Relaxed structures: Mg4Zn4S5Te3

In Mg4Zn4S5Te3, one Te atom in 9 (site 3 of 3) was replaced by As, Br or Bi. All runs used one cell of 48 atoms, in which the atoms and the lattice relaxed.

As substituting for Te (site 3 of 3) in Mg4Zn4S5Te3 (P3m1), 1 in 9, relaxed in r2SCAN:
{"group": "P31m", "cell": {"a": 7.047, "c": 27.104}, "sites": [["As", "1a", 0, 0, 0.2765], ["Mg", "1a", 0, 0, 0.7431], ["Mg", "2b", "1/3", "2/3", 0.7433], ["Mg", "3c", 0, 0.3323, 0.5138], ["Mg", "3c", 0, 0.3338, 0.0026], ["Mg", "3c", 0, 0.6881, 0.2318], ["S", "1a", 0, 0, 0.03], ["S", "1a", 0, 0, 0.6527], ["S", "2b", "1/3", "2/3", 0.0306], ["S", "2b", "1/3", "2/3", 0.6528], ["S", "3c", 0, 0.3335, 0.912], ["S", "3c", 0, 0.6659, 0.5417], ["S", "3c", 0, 0.6673, 0.1415], ["Te", "2b", "1/3", "2/3", 0.2776], ["Te", "3c", 0, 0.3255, 0.4105], ["Te", "3c", 0, 0.6668, 0.7902], ["Zn", "1a", 0, 0, 0.1159], ["Zn", "1a", 0, 0, 0.3634], ["Zn", "2b", "1/3", "2/3", 0.1168], ["Zn", "2b", "1/3", "2/3", 0.3737], ["Zn", "3c", 0, 0.6664, 0.6279], ["Zn", "3c", 0, 0.6667, 0.8872]]}

As substituting for Te (site 3 of 3) in Mg4Zn4S5Te3 (P3m1), 1 in 9, relaxed in PBEsol:
{"group": "P31m", "cell": {"a": 6.996, "c": 27.043}, "sites": [["As", "1a", 0, 0, 0.2767], ["Mg", "1a", 0, 0, 0.7427], ["Mg", "2b", "1/3", "2/3", 0.7429], ["Mg", "3c", 0, 0.3322, 0.5137], ["Mg", "3c", 0, 0.3337, 0.0024], ["Mg", "3c", 0, 0.6876, 0.2314], ["S", "1a", 0, 0, 0.0303], ["S", "1a", 0, 0, 0.6522], ["S", "2b", "1/3", "2/3", 0.0308], ["S", "2b", "1/3", "2/3", 0.6524], ["S", "3c", 0, 0.3335, 0.9117], ["S", "3c", 0, 0.6658, 0.5421], ["S", "3c", 0, 0.667, 0.1409], ["Te", "2b", "1/3", "2/3", 0.2783], ["Te", "3c", 0, 0.3245, 0.4105], ["Te", "3c", 0, 0.6669, 0.7909], ["Zn", "1a", 0, 0, 0.1161], ["Zn", "1a", 0, 0, 0.3634], ["Zn", "2b", "1/3", "2/3", 0.1167], ["Zn", "2b", "1/3", "2/3", 0.374], ["Zn", "3c", 0, 0.6664, 0.6279], ["Zn", "3c", 0, 0.6667, 0.8875]]}

As substituting for Te (site 3 of 3) in Mg4Zn4S5Te3 (P3m1), 1 in 9, relaxed in r2SCAN+D4:
{"group": "P31m", "cell": {"a": 7.017, "c": 27.013}, "sites": [["As", "1a", 0, 0, 0.2765], ["Mg", "1a", 0, 0, 0.743], ["Mg", "2b", "1/3", "2/3", 0.7432], ["Mg", "3c", 0, 0.3324, 0.5138], ["Mg", "3c", 0, 0.3338, 0.0026], ["Mg", "3c", 0, 0.6881, 0.2317], ["S", "1a", 0, 0, 0.0299], ["S", "1a", 0, 0, 0.6526], ["S", "2b", "1/3", "2/3", 0.0305], ["S", "2b", "1/3", "2/3", 0.6528], ["S", "3c", 0, 0.3335, 0.912], ["S", "3c", 0, 0.6659, 0.5417], ["S", "3c", 0, 0.6672, 0.1414], ["Te", "2b", "1/3", "2/3", 0.2776], ["Te", "3c", 0, 0.3254, 0.4107], ["Te", "3c", 0, 0.6668, 0.7903], ["Zn", "1a", 0, 0, 0.1159], ["Zn", "1a", 0, 0, 0.3634], ["Zn", "2b", "1/3", "2/3", 0.1168], ["Zn", "2b", "1/3", "2/3", 0.3736], ["Zn", "3c", 0, 0.6664, 0.628], ["Zn", "3c", 0, 0.6667, 0.8873]]}

Br substituting for Te (site 3 of 3) in Mg4Zn4S5Te3 (P3m1), 1 in 9, relaxed in r2SCAN:
{"group": "P31m", "cell": {"a": 7.096, "c": 27.226}, "sites": [["Br", "1a", 0, 0, 0.2688], ["Mg", "1a", 0, 0, 0.7437], ["Mg", "2b", "1/3", "2/3", 0.7435], ["Mg", "3c", 0, 0.334, 0.0003], ["Mg", "3c", 0, 0.3352, 0.5186], ["Mg", "3c", 0, 0.669, 0.2268], ["S", "1a", 0, 0, 0.0277], ["S", "1a", 0, 0, 0.6534], ["S", "2b", "1/3", "2/3", 0.0287], ["S", "2b", "1/3", "2/3", 0.6532], ["S", "3c", 0, 0.3335, 0.9106], ["S", "3c", 0, 0.6681, 0.5433], ["S", "3c", 0, 0.6692, 0.139], ["Te", "2b", "1/3", "2/3", 0.2755], ["Te", "3c", 0, 0.3454, 0.4134], ["Te", "3c", 0, 0.6665, 0.7895], ["Zn", "1a", 0, 0, 0.1128], ["Zn", "1a", 0, 0, 0.3923], ["Zn", "2b", "1/3", "2/3", 0.1142], ["Zn", "2b", "1/3", "2/3", 0.372], ["Zn", "3c", 0, 0.6667, 0.8864], ["Zn", "3c", 0, 0.6671, 0.6308]]}

Br substituting for Te (site 3 of 3) in Mg4Zn4S5Te3 (P3m1), 1 in 9, relaxed in PBEsol:
{"group": "P31m", "cell": {"a": 7.05, "c": 27.046}, "sites": [["Br", "1a", 0, 0, 0.2775], ["Mg", "1a", 0, 0, 0.7432], ["Mg", "2b", "1/3", "2/3", 0.7429], ["Mg", "3c", 0, 0.3334, 0.0008], ["Mg", "3c", 0, 0.335, 0.5176], ["Mg", "3c", 0, 0.6765, 0.2276], ["S", "1a", 0, 0, 0.0292], ["S", "1a", 0, 0, 0.6524], ["S", "2b", "1/3", "2/3", 0.0292], ["S", "2b", "1/3", "2/3", 0.652], ["S", "3c", 0, 0.3332, 0.9105], ["S", "3c", 0, 0.6679, 0.5427], ["S", "3c", 0, 0.6681, 0.1393], ["Te", "2b", "1/3", "2/3", 0.276], ["Te", "3c", 0, 0.3414, 0.4121], ["Te", "3c", 0, 0.6664, 0.7901], ["Zn", "1a", 0, 0, 0.1147], ["Zn", "1a", 0, 0, 0.3838], ["Zn", "2b", "1/3", "2/3", 0.1149], ["Zn", "2b", "1/3", "2/3", 0.372], ["Zn", "3c", 0, 0.6666, 0.887], ["Zn", "3c", 0, 0.6671, 0.6302]]}

Br substituting for Te (site 3 of 3) in Mg4Zn4S5Te3 (P3m1), 1 in 9, relaxed in r2SCAN+D4:
{"group": "P31m", "cell": {"a": 7.062, "c": 27.108}, "sites": [["Br", "1a", 0, 0, 0.271], ["Mg", "1a", 0, 0, 0.7435], ["Mg", "2b", "1/3", "2/3", 0.7433], ["Mg", "3c", 0, 0.3339, 0.0005], ["Mg", "3c", 0, 0.335, 0.5179], ["Mg", "3c", 0, 0.6709, 0.2273], ["S", "1a", 0, 0, 0.028], ["S", "1a", 0, 0, 0.6533], ["S", "2b", "1/3", "2/3", 0.0288], ["S", "2b", "1/3", "2/3", 0.653], ["S", "3c", 0, 0.3335, 0.9107], ["S", "3c", 0, 0.668, 0.543], ["S", "3c", 0, 0.6691, 0.1394], ["Te", "2b", "1/3", "2/3", 0.2758], ["Te", "3c", 0, 0.3436, 0.4132], ["Te", "3c", 0, 0.6665, 0.7897], ["Zn", "1a", 0, 0, 0.1134], ["Zn", "1a", 0, 0, 0.3883], ["Zn", "2b", "1/3", "2/3", 0.1145], ["Zn", "2b", "1/3", "2/3", 0.3723], ["Zn", "3c", 0, 0.6667, 0.8866], ["Zn", "3c", 0, 0.6671, 0.6303]]}

Bi substituting for Te (site 3 of 3) in Mg4Zn4S5Te3 (P3m1), 1 in 9, spin-polarized, relaxed in r2SCAN:
{"group": "P31m", "cell": {"a": 7.074, "c": 27.269}, "sites": [["Bi", "1a", 0, 0, 0.2804], ["Mg", "1a", 0, 0, 0.7437], ["Mg", "2b", "1/3", "2/3", 0.7435], ["Mg", "3c", 0, 0.3327, 0.0008], ["Mg", "3c", 0, 0.3345, 0.5161], ["Mg", "3c", 0, 0.6675, 0.228], ["S", "1a", 0, 0, 0.0288], ["S", "1a", 0, 0, 0.6539], ["S", "2b", "1/3", "2/3", 0.0279], ["S", "2b", "1/3", "2/3", 0.6537], ["S", "3c", 0, 0.3331, 0.9109], ["S", "3c", 0, 0.6646, 0.1383], ["S", "3c", 0, 0.6675, 0.5436], ["Te", "2b", "1/3", "2/3", 0.2777], ["Te", "3c", 0, 0.3353, 0.4136], ["Te", "3c", 0, 0.6665, 0.7899], ["Zn", "1a", 0, 0, 0.1145], ["Zn", "1a", 0, 0, 0.3763], ["Zn", "2b", "1/3", "2/3", 0.1133], ["Zn", "2b", "1/3", "2/3", 0.3746], ["Zn", "3c", 0, 0.6666, 0.8863], ["Zn", "3c", 0, 0.667, 0.6291]]}

Bi substituting for Te (site 3 of 3) in Mg4Zn4S5Te3 (P3m1), 1 in 9, spin-polarized, relaxed in PBEsol (doubtful):
{"group": "P31m", "cell": {"a": 7.019, "c": 27.237}, "sites": [["Bi", "1a", 0, 0, 0.2819], ["Mg", "1a", 0, 0, 0.7434], ["Mg", "2b", "1/3", "2/3", 0.7431], ["Mg", "3c", 0, 0.3327, 0.0001], ["Mg", "3c", 0, 0.3348, 0.5167], ["Mg", "3c", 0, 0.6699, 0.227], ["S", "1a", 0, 0, 0.0288], ["S", "1a", 0, 0, 0.6535], ["S", "2b", "1/3", "2/3", 0.028], ["S", "2b", "1/3", "2/3", 0.6532], ["S", "3c", 0, 0.3331, 0.9103], ["S", "3c", 0, 0.6648, 0.1376], ["S", "3c", 0, 0.6678, 0.5441], ["Te", "2b", "1/3", "2/3", 0.2784], ["Te", "3c", 0, 0.3364, 0.4139], ["Te", "3c", 0, 0.6664, 0.7905], ["Zn", "1a", 0, 0, 0.114], ["Zn", "1a", 0, 0, 0.3777], ["Zn", "2b", "1/3", "2/3", 0.1129], ["Zn", "2b", "1/3", "2/3", 0.3746], ["Zn", "3c", 0, 0.6666, 0.8864], ["Zn", "3c", 0, 0.667, 0.6296]]}

Bi substituting for Te (site 3 of 3) in Mg4Zn4S5Te3 (P3m1), 1 in 9, spin-polarized, relaxed in r2SCAN+D4:
{"group": "P31m", "cell": {"a": 7.045, "c": 27.178}, "sites": [["Bi", "1a", 0, 0, 0.2805], ["Mg", "1a", 0, 0, 0.7436], ["Mg", "2b", "1/3", "2/3", 0.7434], ["Mg", "3c", 0, 0.3327, 0.0007], ["Mg", "3c", 0, 0.3345, 0.5161], ["Mg", "3c", 0, 0.6678, 0.2279], ["S", "1a", 0, 0, 0.0287], ["S", "1a", 0, 0, 0.6539], ["S", "2b", "1/3", "2/3", 0.0278], ["S", "2b", "1/3", "2/3", 0.6537], ["S", "3c", 0, 0.3331, 0.9109], ["S", "3c", 0, 0.6646, 0.1382], ["S", "3c", 0, 0.6676, 0.5436], ["Te", "2b", "1/3", "2/3", 0.2777], ["Te", "3c", 0, 0.3356, 0.4138], ["Te", "3c", 0, 0.6665, 0.79], ["Zn", "1a", 0, 0, 0.1145], ["Zn", "1a", 0, 0, 0.3765], ["Zn", "2b", "1/3", "2/3", 0.1133], ["Zn", "2b", "1/3", "2/3", 0.3745], ["Zn", "3c", 0, 0.6666, 0.8864], ["Zn", "3c", 0, 0.667, 0.6292]]}
